Relaxed structures: InBi

Films of InBi with (110) faces were cut to different thicknesses. Each has the bulk's composition, and bare surfaces. The in-plane lattice was held at the bulk's, and all atoms relaxed.

The (110) surface of InBi (F-43m), 4.7 Å film, relaxed in PBEsol (GPAW):
4
Lattice="6.7029 0 0 0 4.7397 0 0 0 15.3692" pbc="T T F"
Bi 4.773 0 6.149
In 3.606 2.37 7.356
In 0.254 0 8.014
Bi 1.422 2.37 9.221
